Relaxed structures: Ga5Al3N4P4

One point defect at a time was put into Ga5Al3N4P4: N vacancy (site 2 of 4); P vacancy (site 3 of 4); P vacancy (site 4 of 4). The perfect cell has 32 atoms. Its lattice was held, and the atoms relaxed.

Ga5Al3N4P4 (Pm), relaxed in r2SCAN+rVV10:
{"group": "Pm", "cell": {"a": 6.055, "b": 3.49, "c": 11.516, "beta": 90.02}, "sites": [["Al", "1a", 0.1682, 0, 0.9551], ["Al", "1b", 0.3272, 0.5, 0.2506], ["Al", "1b", 0.3357, 0.5, 0.7526], ["Ga", "1a", 0.1672, 0, 0.541], ["Ga", "1a", 0.8294, 0, 0.7523], ["Ga", "1a", 0.8389, 0, 0.2507], ["Ga", "1b", 0.6651, 0.5, 0.5369], ["Ga", "1b", 0.6678, 0.5, 0.9668], ["N", "1a", 0.1765, 0, 0.7117], ["N", "1a", 0.8403, 0, 0.9196], ["N", "1b", 0.3269, 0.5, 0.9158], ["N", "1b", 0.6584, 0.5, 0.7075], ["P", "1a", 0.1684, 0, 0.1615], ["P", "1a", 0.8352, 0, 0.454], ["P", "1b", 0.3308, 0.5, 0.4537], ["P", "1b", 0.6642, 0.5, 0.1703]]}

A neutral N vacancy (site 2 of 4) in Ga5Al3N4P4 (Pm), 32-atom cell, relaxed in r2SCAN:
31
Lattice="0 6.9965 0 6.0724 -3.4982 0.0014 -0.0028 3.4982 -11.5342" pbc="T T T"
P 2.015 1.749 -9.574
P 5.038 3.534 -9.649
P 2.018 5.247 -9.62
P 5.038 6.961 -9.649
Al 4.082 1.749 -8.679
Ga 0.978 3.517 -8.615
Al 4.014 5.247 -8.568
Ga 0.978 6.978 -8.615
P 4.068 1.749 -6.337
P 1.036 3.581 -6.245
P 3.842 5.247 -6.168
P 1.036 6.914 -6.245
Ga 5.043 -0.033 -5.357
Ga 2.026 1.749 -5.39
Ga 5.043 3.531 -5.357
Ga 1.923 5.247 -4.732
N 5.004 -0.014 -3.375
N 2.104 1.749 -3.418
N 5.004 3.512 -3.375
Ga 1.038 3.434 -2.958
Ga 1.038 7.061 -2.958
Al 4.041 1.749 -2.894
Al 4.285 5.247 -2.879
N 4.117 -1.749 -1.011
N 0.98 -0.008 -0.993
N 4.107 1.749 -1.006
N 0.98 3.506 -0.993
Al 5.067 0.026 -0.523
Al 5.067 3.473 -0.523
Ga 2.033 1.749 -0.434
Ga 2.008 5.247 -0.409

A neutral N vacancy (site 2 of 4) in Ga5Al3N4P4 (Pm), 32-atom cell, relaxed in PBEsol:
31
Lattice="0 6.9824 0 6.0583 -3.4912 0.0008 -0.0016 3.4912 -11.5339" pbc="T T T"
P 5.024 3.535 -9.664
P 5.024 6.938 -9.664
P 2.012 1.746 -9.578
P 2.021 5.237 -9.627
Al 4.078 1.746 -8.675
Ga 0.971 3.513 -8.607
Ga 0.971 6.96 -8.607
Al 4.005 5.237 -8.541
P 4.075 1.746 -6.339
P 1.054 3.594 -6.244
P 1.054 6.88 -6.244
P 3.808 5.237 -6.148
Ga 5.046 -0.041 -5.351
Ga 2.028 1.746 -5.394
Ga 5.046 3.532 -5.351
Ga 1.918 5.237 -4.668
N 4.996 -0.009 -3.37
N 2.096 1.746 -3.425
N 4.996 3.5 -3.37
Ga 1.03 3.423 -2.958
Ga 1.03 7.051 -2.958
Al 4.03 1.746 -2.906
Al 4.248 5.237 -2.893
N 4.096 -1.746 -1.013
N 0.98 -0.005 -0.993
N 4.089 1.746 -1.011
N 0.98 3.496 -0.993
Al 5.052 0.023 -0.546
Al 5.052 3.468 -0.546
Ga 2.029 1.746 -0.447
Ga 2.007 5.237 -0.42

A neutral N vacancy (site 2 of 4) in Ga5Al3N4P4 (Pm), 32-atom cell, relaxed in r2SCAN+rVV10:
31
Lattice="0 6.9795 0 6.0551 -3.4897 0.0012 -0.0025 3.4897 -11.5165" pbc="T T T"
P 2.011 1.745 -9.564
P 5.023 3.528 -9.638
P 2.01 5.235 -9.609
P 5.023 6.941 -9.638
Al 4.071 1.745 -8.663
Ga 0.974 3.507 -8.598
Ga 0.974 6.962 -8.598
Al 3.999 5.235 -8.548
P 4.057 1.745 -6.328
P 1.039 3.579 -6.236
P 3.827 5.235 -6.155
P 1.039 6.891 -6.236
Ga 2.02 1.745 -5.381
Ga 5.033 -0.033 -5.347
Ga 5.033 3.523 -5.347
Ga 1.923 5.235 -4.701
N 4.991 -0.012 -3.369
N 2.098 1.745 -3.412
N 4.991 3.502 -3.369
Ga 1.036 3.426 -2.954
Ga 1.036 7.043 -2.954
Al 4.03 1.745 -2.893
Al 4.259 5.235 -2.881
N 4.099 -1.745 -1.011
N 0.978 -0.007 -0.992
N 4.093 1.745 -1.006
N 0.978 3.497 -0.992
Al 5.051 0.025 -0.528
Al 5.051 3.465 -0.528
Ga 2.029 1.745 -0.438
Ga 2.005 5.235 -0.413

A neutral P vacancy (site 3 of 4) in Ga5Al3N4P4 (Pm), 32-atom cell, relaxed in r2SCAN:
31
Lattice="0 6.9965 0 6.0724 -3.4982 0.0014 -0.0028 3.4982 -11.5342" pbc="T T T"
P 5.07 0.034 -9.639
P 2.038 1.749 -9.578
P 5.07 3.465 -9.639
P 1.996 5.247 -9.547
Al 4.073 5.247 -8.77
Al 4.054 1.749 -8.596
Ga 0.993 3.473 -8.594
Ga 0.993 7.022 -8.594
P 4.096 1.749 -6.258
P 0.983 3.528 -6.258
P 0.983 6.967 -6.258
Ga 2.032 1.749 -5.365
Ga 2.304 5.247 -5.368
Ga 4.924 -0.227 -5.314
Ga 4.924 3.726 -5.314
N 2.074 1.749 -3.386
N 2.098 5.247 -3.377
N 4.989 -0.017 -3.323
N 4.989 3.515 -3.323
Al 4.034 1.749 -2.873
Ga 1.035 3.501 -2.884
Ga 1.035 6.993 -2.884
Al 4.035 5.247 -2.832
N 4.09 1.749 -0.977
N 4.089 -1.749 -0.948
N 0.965 -0.003 -0.938
N 0.965 3.501 -0.938
Al 5.052 0 -0.528
Al 5.052 3.498 -0.528
Ga 2.008 1.749 -0.399
Ga 2.011 5.247 -0.398

A neutral P vacancy (site 3 of 4) in Ga5Al3N4P4 (Pm), 32-atom cell, relaxed in PBEsol:
31
Lattice="0 6.9824 0 6.0583 -3.4912 0.0008 -0.0016 3.4912 -11.5339" pbc="T T T"
P 2.039 1.746 -9.58
P 4.972 3.554 -9.62
P 2 5.237 -9.564
P 4.972 6.92 -9.62
Al 4.079 1.746 -8.597
Ga 0.943 3.473 -8.633
Ga 0.943 7 -8.633
Al 3.969 5.237 -8.441
P 4.13 1.746 -6.251
P 0.995 3.516 -6.296
P 0.995 6.958 -6.296
Ga 2.052 1.746 -5.384
Ga 2.32 5.237 -5.431
Ga 4.946 -0.249 -5.31
Ga 4.946 3.74 -5.31
N 2.074 1.746 -3.402
N 2.114 5.237 -3.42
N 5 -0.014 -3.317
N 5 3.505 -3.317
Al 4.035 1.746 -2.893
Ga 1.045 3.497 -2.896
Ga 1.045 6.976 -2.896
Al 4.04 5.237 -2.84
N 4.072 1.746 -0.989
N 4.08 -1.746 -0.944
N 0.97 -0.007 -0.942
N 0.97 3.499 -0.942
Al 5.036 0.01 -0.532
Al 5.036 3.481 -0.532
Ga 2.02 1.746 -0.411
Ga 2.015 5.237 -0.397

A neutral P vacancy (site 3 of 4) in Ga5Al3N4P4 (Pm), 32-atom cell, relaxed in r2SCAN+rVV10:
31
Lattice="0 6.9795 0 6.0551 -3.4897 0.0012 -0.0025 3.4897 -11.5165" pbc="T T T"
P 5.041 0.013 -9.619
P 2.031 1.745 -9.568
P 5.041 3.477 -9.619
P 2.009 5.235 -9.532
Al 4.058 5.235 -8.664
Al 4.047 1.745 -8.593
Ga 0.986 3.471 -8.594
Ga 0.986 6.999 -8.594
P 4.083 1.745 -6.256
P 0.982 3.517 -6.261
P 0.982 6.952 -6.261
Ga 2.026 1.745 -5.356
Ga 2.292 5.235 -5.367
Ga 4.914 -0.224 -5.312
Ga 4.914 3.713 -5.312
N 2.067 1.745 -3.382
N 2.093 5.235 -3.379
N 4.979 -0.017 -3.326
N 4.979 3.507 -3.326
Al 4.024 1.745 -2.873
Ga 1.031 3.492 -2.881
Ga 1.031 6.977 -2.881
Al 4.026 5.235 -2.83
N 4.078 1.745 -0.979
N 4.079 -1.745 -0.946
N 0.964 -0.003 -0.937
N 0.964 3.492 -0.937
Al 5.037 0.002 -0.519
Al 5.037 3.487 -0.519
Ga 2.009 1.745 -0.397
Ga 2.007 5.235 -0.397

A neutral P vacancy (site 4 of 4) in Ga5Al3N4P4 (Pm), 32-atom cell, relaxed in r2SCAN:
31
Lattice="0 6.9965 0 6.0724 -3.4982 0.0014 -0.0028 3.4982 -11.5342" pbc="T T T"
P 4.975 3.498 -9.6
P 2.05 1.795 -9.489
P 2.05 5.201 -9.489
Al 4.217 1.477 -8.668
Ga 0.647 3.498 -8.685
Al 4.217 5.519 -8.668
Ga 0.959 6.996 -8.681
P 4.09 1.755 -6.292
P 1.005 3.498 -6.299
P 4.09 5.242 -6.292
P 0.991 6.996 -6.285
Ga 2.046 1.75 -5.374
Ga 2.046 5.246 -5.374
Ga 5.069 0 -5.278
Ga 5.064 3.498 -5.233
N 2.085 1.737 -3.381
N 2.085 5.26 -3.381
N 4.983 0 -3.305
N 4.962 3.498 -3.172
Al 3.994 1.678 -2.856
Al 3.994 5.318 -2.856
Ga 1.182 6.996 -2.851
Ga 1.04 3.498 -2.841
Al 5.053 3.498 -1.074
N 4.095 -1.748 -0.965
N 4.095 1.748 -0.965
N 0.964 0 -0.92
N 0.968 3.498 -0.909
Al 5.062 0 -0.452
Ga 2 1.772 -0.303
Ga 2 5.224 -0.303

A neutral P vacancy (site 4 of 4) in Ga5Al3N4P4 (Pm), 32-atom cell, relaxed in PBEsol:
31
Lattice="0 6.9824 0 6.0583 -3.4912 0.0008 -0.0016 3.4912 -11.5339" pbc="T T T"
P 4.954 3.491 -9.61
P 2.054 1.8 -9.485
P 2.054 5.182 -9.485
Al 4.224 1.47 -8.663
Ga 0.634 3.491 -8.684
Al 4.224 5.512 -8.663
Ga 0.956 6.982 -8.689
P 4.085 1.755 -6.293
P 1.002 3.491 -6.315
P 4.085 5.228 -6.293
P 0.99 6.982 -6.302
Ga 2.039 1.746 -5.374
Ga 2.039 5.236 -5.374
Ga 5.061 0 -5.269
Ga 5.062 3.491 -5.222
N 2.07 1.736 -3.385
N 2.07 5.246 -3.385
N 4.978 0 -3.294
N 4.96 3.491 -3.167
Al 3.983 1.679 -2.863
Al 3.983 5.303 -2.863
Ga 1.162 6.982 -2.854
Ga 1.038 3.491 -2.843
Al 5.039 3.491 -1.05
N 4.075 -1.745 -0.961
N 4.075 1.745 -0.961
N 0.966 0 -0.913
N 0.971 3.491 -0.906
Al 5.048 0 -0.467
Ga 2.001 1.767 -0.306
Ga 2.001 5.215 -0.306

A neutral P vacancy (site 4 of 4) in Ga5Al3N4P4 (Pm), 32-atom cell, relaxed in r2SCAN+rVV10:
31
Lattice="0 6.9795 0 6.0551 -3.4897 0.0012 -0.0025 3.4897 -11.5165" pbc="T T T"
P 4.96 3.49 -9.587
P 2.045 1.791 -9.476
P 2.045 5.188 -9.476
Al 4.21 1.469 -8.659
Ga 0.642 3.49 -8.676
Al 4.21 5.51 -8.659
Ga 0.957 6.979 -8.664
P 4.079 1.75 -6.286
P 1.003 3.49 -6.297
P 4.079 5.229 -6.286
P 0.99 6.979 -6.277
Ga 2.04 1.747 -5.364
Ga 2.04 5.232 -5.364
Ga 5.057 0 -5.269
Ga 5.05 3.49 -5.225
N 2.076 1.734 -3.375
N 2.076 5.245 -3.375
N 4.973 0 -3.298
N 4.956 3.49 -3.167
Al 3.984 1.676 -2.852
Al 3.984 5.303 -2.852
Ga 1.036 3.49 -2.838
Ga 1.165 6.979 -2.849
Al 5.037 3.49 -1.054
N 4.079 -1.744 -0.96
N 4.079 1.744 -0.96
N 0.962 0 -0.915
N 0.967 3.49 -0.908
Al 5.048 0 -0.451
Ga 1.995 1.768 -0.304
Ga 1.995 5.211 -0.304
